Relaxed structures: Ga6Te3Se2S

One point defect at a time was put into Ga6Te3Se2S: Ga vacancy (site 2 of 6); S-on-Se antisite (site 1 of 2); Se vacancy (site 2 of 2). The perfect cell has 36 atoms. Its lattice was held, and the atoms relaxed.

Ga6Te3Se2S (Cm), relaxed in r2SCAN+D3(BJ):
{"group": "Cm", "cell": {"a": 16.737, "b": 3.9, "c": 12.326, "beta": 125.77}, "sites": [["Ga", "2a", 0.07, 0, 0.9911], ["Ga", "2a", 0.0979, 0.5, 0.3452], ["Ga", "2a", 0.2355, 0.5, 0.3273], ["Ga", "2a", 0.2567, 0, 0.6688], ["Ga", "2a", 0.3889, 0, 0.6428], ["Ga", "2a", 0.4417, 0.5, 0.0271], ["S", "2a", 0.4408, 0, 0.1412], ["Se", "2a", 0.0857, 0, 0.4612], ["Se", "2a", 0.3481, 0, 0.4178], ["Te", "2a", 0.0174, 0, 0.7433], ["Te", "2a", 0.1992, 0.5, 0.0889], ["Te", "2a", 0.2539, 0.5, 0.8112]]}

Ga6Te3Se2S (Cm), relaxed in rVV10:
{"group": "Cm", "cell": {"a": 16.597, "b": 3.995, "c": 12.436, "beta": 124.63}, "sites": [["Ga", "2a", 0.0733, 0, 0.9912], ["Ga", "2a", 0.0951, 0.5, 0.3456], ["Ga", "2a", 0.237, 0.5, 0.3272], ["Ga", "2a", 0.2541, 0, 0.6685], ["Ga", "2a", 0.3901, 0, 0.6419], ["Ga", "2a", 0.4409, 0.5, 0.0276], ["S", "2a", 0.4378, 0, 0.1417], ["Se", "2a", 0.0806, 0, 0.4618], ["Se", "2a", 0.3518, 0, 0.4169], ["Te", "2a", 0.0202, 0, 0.7421], ["Te", "2a", 0.2042, 0.5, 0.0892], ["Te", "2a", 0.2509, 0.5, 0.8123]]}

A neutral Ga vacancy (site 2 of 6) in Ga6Te3Se2S (Cm), 36-atom cell, relaxed in r2SCAN+D3(BJ):
35
Lattice="8.3683 -5.8505 0.0023 -8.3683 -5.8505 -0.0023 -1.1616 -5.8505 -10.0014" pbc="T T T"
Ga -8.183 -11.667 -9.992
Ga 0.186 -9.784 -9.99
Ga -2.328 -13.651 -9.817
Ga 6.125 -11.691 -9.795
Ga -2.244 -9.761 -9.797
Te 1.635 -7.801 -9.064
Te 1.57 -11.766 -8.98
Te -6.798 -9.686 -8.983
S -3.188 -11.668 -8.744
S 5.181 -9.783 -8.742
S -3.101 -7.801 -8.68
Ga 0.265 -11.691 -6.671
Ga -8.103 -9.76 -6.673
Ga 0.457 -7.801 -6.717
Ga -2.18 -11.76 -6.617
Ga 6.188 -9.692 -6.615
Ga -2 -7.801 -6.618
Se 1.62 -9.784 -5.812
Se 1.62 -5.817 -5.812
Se 5.185 -7.801 -5.538
Se 1.074 -13.651 -5.397
Se -3.019 -9.72 -5.418
Se -3.019 -5.882 -5.418
Ga 0.814 -9.682 -3.517
Ga 0.814 -5.919 -3.517
Ga -1.608 -9.683 -3.364
Ga -1.608 -5.918 -3.364
Ga -8.343 -7.801 -3.087
Te 2.344 -7.801 -2.521
Te -6.356 -5.934 -2.52
Te 2.012 -3.817 -2.518
Te 6.17 -6.091 -2.2
Te -2.199 -3.66 -2.202
Te -2.786 -7.801 -1.935
Ga 1.282 -7.801 -0.098

A neutral Ga vacancy (site 2 of 6) in Ga6Te3Se2S (Cm), 36-atom cell, relaxed in rVV10:
35
Lattice="8.2984 -5.9923 0.0335 -8.2984 -5.9923 -0.0335 -1.1892 -5.9923 -10.2373" pbc="T T T"
Ga -2.355 -13.982 -10.042
Ga 6 -11.967 -10.003
Ga -2.298 -10.004 -10.036
Te 1.647 -7.99 -9.277
Te 1.611 -12.043 -9.194
Te -6.687 -9.929 -9.228
S -3.25 -11.958 -8.941
S 5.048 -10.014 -8.908
S -3.164 -7.99 -8.885
Ga -8.028 -9.986 -6.863
Ga 0.453 -7.99 -6.874
Ga -2.233 -12.048 -6.765
Ga 0.27 -11.985 -6.829
Ga -2.061 -7.99 -6.773
Ga 6.065 -9.924 -6.731
Se 1.649 -10.018 -5.953
Se 1.649 -5.961 -5.953
Se -7.16 -7.99 -5.571
Se 5.042 -7.99 -5.613
Se -3.103 -9.959 -5.543
Se -3.103 -6.021 -5.543
Ga 0.824 -9.932 -3.604
Ga 0.824 -6.047 -3.604
Ga -1.655 -9.943 -3.437
Ga -1.655 -6.036 -3.437
Ga -8.261 -7.99 -3.201
Te 2.365 -7.99 -2.588
Te -6.231 -6.076 -2.621
Te 2.068 -3.911 -2.587
Te 6.012 -6.243 -2.21
Te -2.286 -3.744 -2.244
Te -2.816 -7.99 -1.978
Ga 1.336 -7.99 -0.09
Ga -6.92 -5.952 -0.035
Ga 1.378 -4.035 -0.002

A neutral S-on-Se antisite (site 1 of 2) in Ga6Te3Se2S (Cm), 36-atom cell, relaxed in r2SCAN+D3(BJ):
36
Lattice="8.3683 -5.8505 0.0023 -8.3683 -5.8505 -0.0023 -1.1616 -5.8505 -10.0014" pbc="T T T"
Ga -2.318 -13.651 -9.732
Ga 6.042 -11.701 -9.732
Ga -2.318 -9.751 -9.732
Te 1.547 -11.701 -9.11
Te -6.833 -9.763 -9.097
Te 1.536 -7.789 -9.095
S -3.156 -11.701 -8.592
S 5.209 -9.75 -8.589
S -3.159 -7.802 -8.591
Ga 0.431 -11.701 -6.729
Ga -7.949 -9.797 -6.709
Ga 0.42 -7.754 -6.707
Ga -2.002 -11.701 -6.549
Ga 6.353 -9.759 -6.539
Ga -2.015 -7.792 -6.542
Se 1.651 -9.729 -5.823
Se -6.718 -7.822 -5.825
S 1.508 -5.85 -5.806
Se -3.045 -9.752 -5.391
Se 5.323 -7.799 -5.389
Se -3.073 -5.85 -5.385
Ga 0.717 -9.752 -3.572
Ga -7.651 -7.799 -3.575
Ga 0.71 -5.85 -3.619
Ga -1.682 -9.752 -3.312
Ga 6.686 -7.799 -3.31
Ga -1.688 -5.85 -3.318
Te 2.142 -7.793 -2.583
Te -6.218 -5.85 -2.574
Te 2.142 -3.908 -2.583
Te -2.75 -7.801 -1.886
Te 5.612 -5.85 -1.886
Te -2.75 -3.9 -1.886
Ga 1.251 -7.8 -0.09
Ga -7.128 -5.85 -0.099
Ga 1.251 -3.901 -0.09

A neutral S-on-Se antisite (site 1 of 2) in Ga6Te3Se2S (Cm), 36-atom cell, relaxed in rVV10:
36
Lattice="8.2984 -5.9923 0.0335 -8.2984 -5.9923 -0.0335 -1.1892 -5.9923 -10.2373" pbc="T T T"
Ga -2.352 -13.982 -9.962
Ga -2.352 -9.987 -9.962
Ga 5.939 -11.985 -9.929
Te 1.582 -11.985 -9.312
Te -6.727 -10.001 -9.329
Te 1.572 -7.976 -9.296
S -3.214 -11.985 -8.798
S 5.081 -9.986 -8.763
S -3.218 -7.991 -8.797
Ga 0.428 -11.985 -6.884
Ga -7.883 -10.036 -6.896
Ga 0.416 -7.941 -6.863
Ga -2.059 -11.985 -6.704
Ga 6.226 -9.996 -6.663
Ga -2.073 -7.981 -6.697
Se 1.683 -9.964 -5.961
Se -6.615 -8.013 -5.994
S 1.526 -5.992 -5.941
Se -3.131 -9.989 -5.521
Se 5.167 -7.988 -5.488
Se -3.158 -5.992 -5.515
Ga 0.725 -9.988 -3.662
Ga -7.573 -7.989 -3.695
Ga 0.716 -5.992 -3.709
Ga -1.721 -9.988 -3.399
Ga 6.577 -7.989 -3.365
Ga -1.729 -5.992 -3.403
Te -6.121 -5.992 -2.669
Te 2.171 -7.981 -2.649
Te 2.171 -4.003 -2.649
Te -2.793 -7.991 -1.928
Te 5.502 -5.992 -1.898
Te -2.793 -3.994 -1.928
Ga 1.296 -7.99 -0.086
Ga -7.013 -5.992 -0.126
Ga 1.296 -3.995 -0.086

A neutral Se vacancy (site 2 of 2) in Ga6Te3Se2S (Cm), 36-atom cell, relaxed in r2SCAN+D3(BJ):
35
Lattice="8.3683 -5.8505 0.0023 -8.3683 -5.8505 -0.0023 -1.1616 -5.8505 -10.0014" pbc="T T T"
Ga 6 -11.716 -9.76
Ga -2.368 -9.735 -9.763
Ga -2.335 -13.651 -9.675
Te 1.521 -11.694 -9.116
Te -6.847 -9.758 -9.118
Te 1.499 -7.801 -9.109
S -3.185 -7.801 -8.589
S -3.123 -11.728 -8.488
S 5.246 -9.724 -8.486
Ga 0.521 -11.756 -6.689
Ga -7.847 -9.695 -6.691
Ga 0.414 -7.801 -6.721
Ga -2.017 -7.801 -6.555
Ga -1.937 -11.734 -6.441
Ga 6.431 -9.717 -6.439
Se 1.644 -9.74 -5.79
Se -6.559 -7.801 -5.804
Se 1.644 -5.862 -5.79
Se -3.031 -9.773 -5.372
Se -3.031 -5.828 -5.372
Ga 6.564 -7.801 -3.884
Ga -7.732 -7.801 -3.605
Ga 0.695 -9.733 -3.535
Ga 0.695 -5.869 -3.535
Ga -1.703 -9.739 -3.264
Ga -1.703 -5.863 -3.264
Te 2.16 -7.801 -2.557
Te -6.267 -5.865 -2.568
Te 2.101 -3.886 -2.566
Te 5.639 -5.942 -2.008
Te -2.729 -3.808 -2.01
Te -2.784 -7.801 -1.825
Ga 1.225 -7.801 -0.091
Ga -7.161 -5.847 -0.094
Ga 1.208 -3.904 -0.091

A neutral Se vacancy (site 2 of 2) in Ga6Te3Se2S (Cm), 36-atom cell, relaxed in rVV10:
35
Lattice="8.2984 -5.9923 0.0335 -8.2984 -5.9923 -0.0335 -1.1892 -5.9923 -10.2373" pbc="T T T"
Ga 5.898 -12.005 -9.974
Ga -2.401 -9.967 -10.008
Ga -2.369 -13.982 -9.902
Te -6.728 -9.994 -9.359
Te 1.57 -11.978 -9.326
Te 1.535 -7.99 -9.305
S -3.229 -7.99 -8.795
S -3.183 -12.011 -8.702
S 5.116 -9.961 -8.668
Ga -7.744 -9.928 -6.881
Ga 0.416 -7.99 -6.87
Ga 0.554 -12.044 -6.847
Ga -2.067 -7.99 -6.704
Ga -1.971 -11.974 -6.63
Ga 6.327 -9.998 -6.597
Se 1.679 -9.974 -5.913
Se -6.466 -7.99 -5.939
Se 1.679 -6.005 -5.913
Se -3.121 -10.007 -5.504
Se -3.121 -5.973 -5.504
Ga 6.366 -7.99 -4.008
Ga -7.728 -7.99 -3.676
Ga 0.69 -9.983 -3.609
Ga 0.69 -5.997 -3.609
Ga -1.759 -9.992 -3.339
Ga -1.759 -5.987 -3.339
Te -6.165 -6.015 -2.664
Te 2.172 -7.99 -2.627
Te 2.134 -3.972 -2.631
Te 5.502 -6.09 -2
Te -2.797 -3.897 -2.034
Te -2.827 -7.99 -1.865
Ga 1.272 -7.99 -0.085
Ga -7.037 -5.987 -0.125
Ga 1.261 -4 -0.092
